Relaxed structures: Zn3HgTe4

The Zn and Hg atoms of Zn3HgTe4 were arranged in different patterns on the sites that they share. All patterns used one cell of 16 atoms with 8 of these sites, and the atoms and the lattice relaxed.

Zn3HgTe4 (Amm2), Imm2 order, relaxed in PBEsol (VASP):
{"group": "Amm2", "cell": {"a": 4.366, "b": 8.74, "c": 12.377}, "sites": [["Hg", "2a", 0, 0, 0.998], ["Te", "2b", 0.5, 0, 0.1362], ["Te", "2b", 0.5, 0, 0.6251], ["Te", "4d", 0, 0.2393, 0.3698], ["Zn", "2a", 0, 0, 0.5011], ["Zn", "4e", 0.5, 0.2477, 0.7501]]}
